Relaxed structures from a DFT study of B on Ge's site in GeO2 (P42/mnm)

They can include metastable forms and reference structures, such as a clean host or a free molecule. Learned potentials proposed many of the starting structures, and made any amorphous part.

A periodic cell (BGe31O64, net moment 1 μB), relaxed in DD-RSH-CAM:
96
Lattice="0 8.8233 -5.7402 8.8233 0 -5.7402 -8.8233 0 -5.7402" pbc="T T T"
O 0.892 7.912 -15.7
O -1.385 7.487 -14.37
Ge 0.072 8.751 -14.411
Ge 0.009 4.42 -14.344
Ge 4.405 8.808 -14.342
O 0.833 3.554 -12.905
O -0.85 5.288 -12.922
Ge -2.209 6.64 -12.909
Ge 2.213 6.609 -12.913
O -3.564 7.983 -12.92
O 0.863 7.954 -12.898
O 5.289 7.969 -12.887
B -0.108 1.016 -11.48
O 1.233 1.394 -11.48
O -1.395 3.132 -11.48
Ge -0.002 4.452 -11.48
O -3.061 5.781 -11.48
O 1.365 5.753 -11.48
O -5.755 7.458 -11.48
O -1.36 7.486 -11.48
O 3.073 7.451 -11.48
O 7.425 7.453 -11.48
Ge -4.437 8.809 -11.48
Ge 0.008 8.816 -11.48
Ge 4.4 8.821 -11.48
O -0.767 0.966 -10.239
Ge -2.245 2.253 -10.051
O 0.833 3.554 -10.054
O 3.562 5.231 -10.059
Ge -2.209 6.64 -10.051
O 0.863 7.954 -10.062
O 5.288 7.969 -10.072
Ge 2.201 2.212 -10.019
O 5.255 3.529 -10.036
O -3.588 3.571 -10.048
O -5.279 5.268 -10.04
O -0.85 5.288 -10.038
Ge 2.213 6.609 -10.047
Ge 6.575 6.56 -10.009
Ge -6.67 6.662 -10.038
O -3.564 7.983 -10.039
O -3.033 1.332 -8.634
O 1.349 1.362 -8.612
O -5.776 3.055 -8.618
O -1.363 3.065 -8.618
O 3.047 3.055 -8.601
O 7.461 3.065 -8.601
Ge -4.439 4.409 -8.613
Ge 0.009 4.42 -8.616
Ge 4.384 4.409 -8.606
O -7.442 5.718 -8.584
O 1.381 5.719 -8.636
O -3.072 5.754 -8.628
O 5.751 5.754 -8.591
O -5.718 7.436 -8.579
O 3.106 7.436 -8.64
O -1.385 7.487 -8.59
Ge 4.405 8.808 -8.618
Ge 0.072 8.75 -8.549
O 0.892 7.912 -7.259
O -5.282 0.85 -7.174
O -0.826 0.83 -7.22
O 3.561 0.846 -7.175
Ge -6.622 2.212 -7.2
Ge -2.183 2.176 -7.18
Ge 2.193 2.204 -7.17
Ge 6.578 2.254 -7.168
O -3.569 3.529 -7.183
O 0.835 3.553 -7.179
O 5.236 3.571 -7.171
O -5.261 5.231 -7.161
O -0.857 5.274 -7.168
O 3.544 5.268 -7.179
Ge -2.248 6.559 -7.21
Ge 2.154 6.662 -7.181
O -3.044 1.332 -5.739
O 1.35 1.353 -5.739
O 5.743 1.384 -5.739
O -5.795 3.011 -5.74
O -1.346 3.041 -5.74
O 3.04 3.055 -5.74
Ge -4.405 4.371 -5.739
Ge 0.017 4.413 -5.739
Ge 4.373 4.448 -5.739
O -3.068 5.727 -5.739
O 1.355 5.745 -5.739
O -5.282 0.85 -4.305
O -0.826 0.83 -4.259
O 3.561 0.846 -4.304
Ge -2.183 2.176 -4.298
Ge 2.193 2.204 -4.309
O 0.835 3.553 -4.3
O -0.857 5.274 -4.312
O 1.349 1.362 -2.867
O -3.033 1.332 -2.845
O -0.767 0.966 -1.24

A periodic cell (BGe31O64, charge -1), relaxed in DD-RSH-CAM:
96
Lattice="0 8.8233 -5.7402 8.8233 0 -5.7402 -8.8233 0 -5.7402" pbc="T T T"
O 0.923 7.927 -15.685
O -1.371 7.493 -14.374
Ge 0.068 8.743 -14.411
Ge 4.396 8.8 -14.335
O 0.835 3.552 -12.905
O -0.852 5.281 -12.923
Ge -2.21 6.634 -12.929
Ge 2.213 6.6 -12.914
O -3.565 7.978 -12.922
O 0.863 7.95 -12.896
O 5.244 7.977 -12.906
B -0.111 0.996 -11.479
O 1.23 1.392 -11.479
O -1.396 3.129 -11.479
Ge -4.441 4.45 -11.479
Ge -0.007 4.448 -11.48
O 1.359 5.747 -11.479
O -3.058 5.781 -11.479
O 3.064 7.443 -11.479
O -5.752 7.454 -11.479
O -1.363 7.477 -11.479
Ge -4.435 8.801 -11.479
Ge 0.006 8.81 -11.479
Ge 4.408 8.813 -11.479
O -0.765 0.961 -10.236
Ge -2.244 2.243 -10.051
O 0.834 3.552 -10.053
O 3.546 5.216 -10.053
Ge 6.625 6.611 -10.089
O 0.863 7.95 -10.062
O 5.244 7.977 -10.052
Ge 2.203 2.211 -10.016
O 5.249 3.51 -10.029
O -3.575 3.576 -10.044
O -5.268 5.27 -10.037
O -0.851 5.281 -10.036
Ge -2.209 6.634 -10.03
Ge 2.213 6.6 -10.045
Ge -6.673 6.66 -10.036
O -3.565 7.977 -10.037
O -3.036 1.329 -8.633
O 1.346 1.364 -8.612
O -1.358 3.047 -8.623
O 7.466 3.046 -8.596
O -5.77 3.054 -8.617
O 3.053 3.054 -8.601
Ge -8.815 4.409 -8.61
Ge -4.416 4.425 -8.606
Ge 0.008 4.409 -8.608
Ge 4.407 4.425 -8.612
O -7.446 5.714 -8.584
O 1.377 5.714 -8.634
O -3.052 5.772 -8.591
O 5.771 5.772 -8.627
O -5.721 7.427 -8.579
O 3.102 7.427 -8.639
O -1.372 7.493 -8.584
Ge 4.396 8.8 -8.625
Ge 0.068 8.743 -8.547
O 0.923 7.928 -7.273
O -5.285 0.842 -7.175
O -0.828 0.825 -7.216
O 3.546 0.852 -7.171
Ge -6.62 2.21 -7.202
Ge -2.186 2.171 -7.181
Ge 2.198 2.205 -7.167
Ge 6.58 2.243 -7.168
O -3.574 3.51 -7.189
O 0.85 3.542 -7.173
O 5.249 3.575 -7.174
O -5.277 5.216 -7.165
O -0.85 5.226 -7.184
O 3.555 5.27 -7.181
Ge 2.15 6.661 -7.182
Ge -2.198 6.612 -7.129
O -3.049 1.322 -5.739
O 1.349 1.349 -5.739
O 5.735 1.392 -5.739
O -5.795 3.004 -5.739
O -1.348 3.024 -5.739
O 3.052 3.059 -5.739
Ge -4.395 4.374 -5.738
Ge 0.012 4.423 -5.739
O -3.114 5.677 -5.739
O 1.365 5.743 -5.739
O -1.436 7.377 -5.739
O -5.286 0.843 -4.303
O -0.828 0.825 -4.262
O 3.545 0.853 -4.308
Ge -2.186 2.17 -4.297
Ge 2.197 2.206 -4.311
O 0.85 3.542 -4.305
O -0.85 5.225 -4.293
O 1.345 1.364 -2.866
O -3.037 1.328 -2.845
O -0.766 0.962 -1.242

A periodic cell (BGe31O64, net moment 1 μB), relaxed in DD-RSH-CAM:
96
Lattice="0 8.8233 -5.7402 8.8233 0 -5.7402 -8.8233 0 -5.7402" pbc="T T T"
O 0.921 7.926 -15.699
O -1.37 7.492 -14.378
Ge 0.071 8.742 -14.423
Ge 4.394 8.799 -14.333
O 0.836 3.552 -12.904
O -0.849 5.277 -12.919
Ge -2.207 6.627 -12.933
Ge 2.207 6.605 -12.908
O 0.863 7.948 -12.903
O -3.57 7.974 -12.92
O 5.24 7.973 -12.902
B -0.116 1 -11.474
O 1.227 1.388 -11.481
O -1.386 3.115 -11.481
Ge -4.413 4.42 -11.457
Ge -0.005 4.448 -11.475
O -3.054 5.774 -11.477
O 1.354 5.756 -11.467
O -5.75 7.441 -11.49
O -1.365 7.477 -11.48
O 3.049 7.45 -11.464
Ge -4.427 8.808 -11.478
Ge 0.005 8.809 -11.504
Ge 4.403 8.81 -11.474
O -0.77 0.962 -10.242
Ge -2.24 2.235 -10.052
Ge 6.636 6.617 -10.09
Ge 2.206 2.211 -10.01
O 5.247 3.514 -10.039
O -3.569 3.569 -10.03
O 0.837 3.557 -10.045
O 3.544 5.23 -10.039
O -5.265 5.264 -10.037
O -0.849 5.284 -10.031
Ge -2.206 6.631 -10.031
Ge 2.193 6.613 -10.033
Ge -6.673 6.663 -10.027
O -3.559 7.978 -10.037
O 0.836 7.971 -10.046
O 5.234 7.97 -10.043
O -3.038 1.33 -8.632
O 1.349 1.362 -8.614
O -5.785 3.046 -8.615
O -1.363 3.043 -8.622
O 7.462 3.041 -8.597
O 3.06 3.054 -8.599
Ge -8.815 4.409 -8.609
Ge -4.418 4.429 -8.6
Ge -0.006 4.397 -8.602
Ge 4.431 4.408 -8.625
O -7.446 5.716 -8.585
O 1.371 5.728 -8.602
O -3.046 5.783 -8.593
O 5.773 5.764 -8.623
O -5.725 7.428 -8.579
O 3.057 7.449 -8.597
O -1.344 7.511 -8.564
Ge 4.404 8.815 -8.615
O 0.949 7.939 -7.259
O -5.293 0.846 -7.168
O -0.828 0.827 -7.224
O 3.546 0.85 -7.168
Ge -6.621 2.224 -7.192
Ge -2.189 2.172 -7.182
Ge 2.202 2.2 -7.168
Ge 6.569 2.247 -7.165
O -3.581 3.52 -7.187
O 0.851 3.539 -7.171
O 5.254 3.569 -7.172
O -5.282 5.226 -7.162
O -0.853 5.227 -7.184
O 3.588 5.238 -7.176
Ge 2.276 6.518 -7.164
Ge -2.216 6.609 -7.12
O 1.366 5.743 -5.751
O -1.419 7.373 -5.751
O -3.056 1.33 -5.743
O 1.349 1.346 -5.737
O 5.733 1.388 -5.737
O -5.799 3.013 -5.733
O -1.357 3.032 -5.743
O 3.056 3.055 -5.737
Ge -4.409 4.387 -5.74
Ge -0.003 4.407 -5.741
O -3.114 5.689 -5.733
O -5.285 0.838 -4.303
O 3.54 0.849 -4.298
O -0.852 0.852 -4.293
Ge -2.208 2.192 -4.306
Ge 2.198 2.2 -4.311
O 0.846 3.53 -4.302
O -0.845 5.224 -4.296
Ge -0.024 0.01 -2.868
O -3.036 1.329 -2.846
O 1.334 1.326 -2.844
O -0.768 0.943 -1.254
